Crystal record: Fe5Co2Pd2Mn (Amm2)

This crystal was built from Fe5Co2Pd2Ni (Amm2; itself made from CoFe by substitution) by replacing Ni by Mn.

How was it computed?
VASP relaxed the cell in PBEsol, with PBE PAW potentials (Mn_pv, Fe, Co, Pd), a 500 eV cutoff, Gaussian smearing of 0.1 eV.

Computing times, on virtual CPUs of a shared Intel Xeon server
Method | k-points | One run
PBEsol (VASP) | 13×8×8 | 3.9 min on 16 CPUs
One run is the wall time to compute the 10-atom cell from scratch, at fixed geometry with those k-points, plus any analysis of its bands, orbitals and charges, which differs between methods.

A machine-learned potential finds that this structure, once disturbed, distorts and gains at least 14 meV per atom. The formation energy's elemental references include antiferromagnetic fcc Mn. The density of states is a broadened average over interpolated bands, and can be 20% or more from the value at the Fermi level itself. The spins were started parallel, and another order may lie lower.

Where are the atoms?
Orthorhombic, Amm2 (No. 38), with a = 2.731 Å, b = 4.125 Å, c = 21.088 Å
Fe 2a (0, 0, 0.9968), 2a (0, 0, 0.4006), 2a (0, 0, 0.8029), 2a (0, 0, 0.2181), 2a (0, 0, 0.5818)
Co 2b (1/2, 0, 0.8999), 2b (1/2, 0, 0.3092)
Mn 2b (1/2, 0, 0.4923)
Pd 2b (1/2, 0, 0.6914), 2b (1/2, 0, 0.1071)

What is known of its stability?
In PBEsol it is unstable against its elements.

What does the calculation predict?
Property | PBEsol
Formation energy (eV/atom) | 0.086
Spin moment per atom (μB) | 1.85
Volume per atom (Å³) | 11.88
Density of states at E_F (states/eV per atom) | 0.97

It has no band gap in PBEsol. The machine-learned potential SevenNet-0 has no result, as it relaxes the crystal to another structure.